Relaxed structures: WReO6

One point defect at a time was put into WReO6: O vacancy (next to 2 W); W-on-Re antisite. The perfect cell has 32 atoms. Its lattice was held, and the atoms relaxed.

A neutral W-on-Re antisite in WReO6 (P4/mmm), 32-atom cell, relaxed in PBE (VASP):
{"group": "I4/mmm", "cell": {"a": 7.627, "c": 15.262}, "sites": [["O", "4e", 0, 0, 0.1238], ["O", "4e", 0, 0, 0.3757], ["O", "8g", 0, 0.5, 0.1237], ["O", "8i", 0, 0.253, 0], ["O", "8j", 0, 0.2494, 0.5], ["O", "16n", 0, 0.2501, 0.2497], ["Re", "2b", 0, 0, 0.5], ["Re", "4c", 0, 0.5, 0], ["W", "2a", 0, 0, 0], ["W", "4d", 0, 0.5, 0.25], ["W", "4e", 0, 0, 0.2509]]}
